Relaxed structures: LaPb3

One point defect at a time was put into strained LaPb3: La vacancy; La interstitial; H interstitial. The perfect cell has 32 atoms. Its lattice was held, and the atoms relaxed.

LaPb3 (P4/mmm), under +1% of biaxial strain in the (001) plane, relaxed in PBEsol (our DFT code):
{"group": "P4/mmm", "cell": {"a": 4.923, "c": 4.829}, "sites": [["La", "1a", 0, 0, 0], ["Pb", "1c", 0.5, 0.5, 0], ["Pb", "2e", 0, 0.5, 0.5]]}

LaPb3 (P4/mmm), under +1% of biaxial strain in the (001) plane, relaxed in LDA (CP2K):
{"group": "P4/mmm", "cell": {"a": 4.923, "c": 4.706}, "sites": [["La", "1a", 0, 0, 0], ["Pb", "1c", 0.5, 0.5, 0], ["Pb", "2e", 0, 0.5, 0.5]]}

A neutral La vacancy in LaPb3 (P4/mmm), under +1% of biaxial strain in the (001) plane, 32-atom cell, relaxed in PBEsol (our DFT code):
{"group": "I4/mmm", "cell": {"a": 9.846, "c": 19.318}, "sites": [["La", "2b", 0, 0, 0.5], ["La", "4c", 0, 0.5, 0], ["La", "4d", 0, 0.5, 0.25], ["La", "4e", 0, 0, 0.2514], ["Pb", "8f", 0.25, 0.25, 0.25], ["Pb", "8h", 0.2428, 0.2428, 0], ["Pb", "16n", 0, 0.2411, 0.1212], ["Pb", "16n", 0, 0.2517, 0.3759]]}

A neutral La vacancy in LaPb3 (P4/mmm), under +1% of biaxial strain in the (001) plane, 32-atom cell, relaxed in LDA (CP2K):
{"group": "I4/mmm", "cell": {"a": 9.846, "c": 18.823}, "sites": [["La", "2b", 0, 0, 0.5], ["La", "4c", 0, 0.5, 0], ["La", "4d", 0, 0.5, 0.25], ["La", "4e", 0, 0, 0.2512], ["Pb", "8f", 0.25, 0.25, 0.25], ["Pb", "8h", 0.2426, 0.2426, 0], ["Pb", "16n", 0, 0.2393, 0.1201], ["Pb", "16n", 0, 0.2514, 0.3757]]}

A neutral La interstitial in LaPb3 (P4/mmm), under +1% of biaxial strain in the (001) plane, 32-atom cell, relaxed in PBEsol (our DFT code):
{"group": "I4/mmm", "cell": {"a": 9.846, "c": 19.318}, "sites": [["La", "2b", 0, 0, 0.5], ["La", "16m", 0.2455, 0.2455, 0.3757], ["Pb", "4e", 0, 0, 0.1263], ["Pb", "4e", 0, 0, 0.3443], ["Pb", "8g", 0, 0.5, 0.1309], ["Pb", "8i", 0, 0.2402, 0], ["Pb", "8j", 0, 0.3081, 0.5], ["Pb", "16n", 0, 0.2519, 0.2448]]}

A neutral La interstitial in LaPb3 (P4/mmm), under +1% of biaxial strain in the (001) plane, 32-atom cell, relaxed in LDA (CP2K):
{"group": "I4/mmm", "cell": {"a": 9.846, "c": 18.823}, "sites": [["La", "2b", 0, 0, 0.5], ["La", "16m", 0.244, 0.244, 0.3753], ["Pb", "4e", 0, 0, 0.1253], ["Pb", "4e", 0, 0, 0.3409], ["Pb", "8g", 0, 0.5, 0.131], ["Pb", "8i", 0, 0.2409, 0], ["Pb", "8j", 0, 0.3094, 0.5], ["Pb", "16n", 0, 0.252, 0.2438]]}

A neutral H interstitial in LaPb3 (P4/mmm), under +1% of biaxial strain in the (001) plane, 32-atom cell, relaxed in PBEsol (our DFT code):
33
Lattice="0 -9.8461 0 9.8461 0 0 -4.9231 -4.9231 9.6589" pbc="T T T"
La 4.935 -9.846 0.012
La 0.001 -4.92 0.011
La 0.014 -9.843 0.087
Pb 2.471 -7.383 0.09
Pb 7.395 -7.382 0.067
Pb 2.471 -2.458 0.083
Pb 7.394 -2.46 0.064
La 4.92 -4.924 0.193
Pb 2.484 -9.848 2.488
Pb 7.38 -9.848 2.488
Pb 4.965 -7.491 2.488
Pb -0.009 -7.373 2.488
H 4.697 -4.977 2.488
Pb 2.334 -4.912 2.488
Pb 7.469 -4.915 2.488
Pb -0.01 -2.469 2.488
Pb 4.962 -2.364 2.488
La 4.92 -4.924 4.782
Pb -2.452 -12.306 4.912
Pb 2.471 -12.304 4.893
La 0.014 -9.843 4.888
Pb -2.451 -7.382 4.909
Pb 2.471 -7.383 4.886
La 4.935 -9.846 4.964
La 0.001 -4.92 4.965
Pb 0.009 -12.268 7.331
Pb 4.932 -12.344 7.305
Pb -2.416 -9.844 7.332
Pb 2.431 -9.844 7.329
Pb 0.009 -7.421 7.33
Pb 4.932 -7.345 7.304
Pb -2.492 -4.921 7.306
Pb 2.507 -4.921 7.302
